Relaxed structures: AgCu9

Films of AgCu9 were cut with (110) or (101) faces. Each has the bulk's composition, and bare surfaces. Indices refer to the conventional cell of the ordered crystal (P4/m). On the cubic axes of the simpler crystal in which Cu and Ag aren't told apart, (110) is of the type {210} and (101) is of the type {531}. The in-plane lattice was held at the bulk's, and all atoms relaxed.

AgCu9 (P4/m), relaxed in PBEsol:
{"group": "P4/m", "cell": {"a": 5.749, "c": 3.595}, "sites": [["Ag", "1d", 0.5, 0.5, 0.5], ["Cu", "1a", 0, 0, 0], ["Cu", "4j", 0.1899, 0.3945, 0], ["Cu", "4k", 0.0923, 0.7032, 0.5]]}

The (110) surface of AgCu9 (P4/m), 12.2 Å film, relaxed in r2SCAN:
30
Lattice="3.6106 0 0 0 8.1682 0 0 0 24.5095" pbc="T T F"
Cu 0 1.189 6.583
Cu 1.805 4.927 6.743
Cu 1.805 2.58 7.395
Cu 0 6.424 7.408
Ag 1.805 8.166 7.975
Cu 0 4.08 8.177
Cu 0 1.698 9.009
Cu 1.805 5.721 9.047
Cu 1.805 3.268 9.787
Cu 0 7.379 9.839
Cu 1.805 0.829 10.624
Cu 0 4.953 10.574
Cu 0 2.372 11.407
Cu 1.805 6.601 11.429
Cu 0 0 12.255
Ag 1.805 4.084 12.255
Cu 1.805 1.567 13.08
Cu 0 5.797 13.102
Cu 0 3.215 13.936
Cu 1.805 7.339 13.885
Cu 0 0.789 14.671
Cu 1.805 4.9 14.723
Cu 1.805 2.447 15.463
Cu 0 6.47 15.501
Cu 0 4.088 16.332
Ag 1.805 0.002 16.535
Cu 0 1.745 17.101
Cu 1.805 5.589 17.114
Cu 1.805 3.241 17.766
Cu 0 6.979 17.926

The (110) surface of AgCu9 (P4/m), 12.2 Å film, relaxed in PBEsol:
30
Lattice="3.5949 0 0 0 8.1299 0 0 0 24.5095" pbc="T T F"
Cu 0 1.145 6.613
Cu 1.797 4.911 6.759
Cu 1.797 2.565 7.407
Cu 0 6.415 7.416
Ag 1.797 0.005 8.019
Cu 0 4.07 8.189
Cu 0 1.696 9.022
Cu 1.797 5.699 9.056
Cu 1.797 3.258 9.794
Cu 0 7.345 9.848
Cu 1.797 0.828 10.633
Cu 0 4.927 10.582
Cu 0 2.368 11.415
Cu 1.797 6.568 11.433
Cu 0 0 12.255
Ag 1.797 4.065 12.255
Cu 1.797 1.562 13.077
Cu 0 5.762 13.095
Cu 0 3.203 13.928
Cu 1.797 7.301 13.876
Cu 0 0.785 14.661
Cu 1.797 4.872 14.715
Cu 1.797 2.431 15.453
Cu 0 6.434 15.488
Cu 0 4.06 16.321
Ag 1.797 8.125 16.49
Cu 0 1.715 17.093
Cu 1.797 5.565 17.103
Cu 1.797 3.219 17.75
Cu 0 6.984 17.897

The (101) surface of AgCu9 (P4/m), 12.2 Å film, relaxed in r2SCAN:
40
Lattice="5.7758 0 0 0 6.8115 0 0 0 24.629" pbc="T T F"
Cu 4.667 3.07 6.694
Cu 1.657 6.235 6.66
Cu 5.288 0.58 7.19
Cu 2.298 3.983 7.217
Ag 2.844 1.491 7.522
Cu 0.005 4.929 7.768
Cu 3.545 5.859 8.237
Cu 0.564 2.532 8.362
Cu 1.109 0.079 8.958
Cu 4.043 3.509 8.986
Cu 4.643 1.085 9.563
Cu 1.712 4.413 9.574
Cu 2.289 2.059 10.172
Cu 5.239 5.413 10.169
Cu 5.77 2.986 10.79
Ag 2.892 6.392 10.78
Cu 0.525 0.583 11.39
Cu 3.501 3.907 11.366
Cu 4.059 1.575 12.037
Cu 1.09 4.915 11.992
Cu 1.717 2.473 12.592
Cu 4.686 5.945 12.637
Cu 5.25 3.466 13.239
Cu 2.275 0.142 13.263
Cu 0.006 1.062 13.839
Ag 2.884 4.468 13.849
Cu 3.487 1.989 14.457
Cu 0.537 5.447 14.46
Cu 1.133 2.963 15.066
Cu 4.064 6.447 15.055
Cu 1.733 0.539 15.643
Cu 4.666 3.969 15.671
Cu 5.212 1.516 16.267
Cu 2.231 5 16.392
Cu 5.771 5.931 16.861
Ag 2.931 2.557 17.107
Cu 3.477 0.065 17.412
Cu 0.488 3.468 17.439
Cu 1.109 0.978 17.935
Cu 4.119 4.624 17.969

The (101) surface of AgCu9 (P4/m), 12.2 Å film, relaxed in PBEsol:
40
Lattice="5.7487 0 0 0 6.7802 0 0 0 24.629" pbc="T T F"
Cu 4.64 3.06 6.711
Cu 1.651 6.223 6.68
Cu 5.257 0.586 7.207
Cu 2.285 3.972 7.231
Ag 2.831 1.495 7.557
Cu 0.001 4.915 7.783
Cu 3.523 5.844 8.259
Cu 0.56 2.527 8.375
Cu 1.105 0.086 8.972
Cu 4.021 3.5 8.999
Cu 4.617 1.085 9.574
Cu 1.702 4.401 9.583
Cu 2.277 2.052 10.179
Cu 5.212 5.394 10.178
Cu 5.742 2.977 10.795
Ag 2.877 6.367 10.785
Cu 0.524 0.582 11.396
Cu 3.481 3.896 11.373
Cu 4.038 1.567 12.037
Cu 1.089 4.895 11.995
Cu 1.711 2.463 12.592
Cu 4.659 5.914 12.634
Cu 5.224 3.448 13.233
Cu 2.268 0.134 13.256
Cu 0.007 1.053 13.834
Ag 2.872 4.443 13.844
Cu 3.471 1.977 14.45
Cu 0.537 5.416 14.451
Cu 4.046 6.409 15.046
Cu 1.131 2.945 15.055
Cu 1.727 0.53 15.63
Cu 4.644 3.944 15.657
Cu 5.188 1.502 16.254
Cu 2.226 4.966 16.37
Cu 5.747 5.894 16.846
Ag 2.917 2.535 17.072
Cu 3.464 0.058 17.398
Cu 0.492 3.444 17.422
Cu 1.109 0.969 17.918
Cu 4.097 4.587 17.949
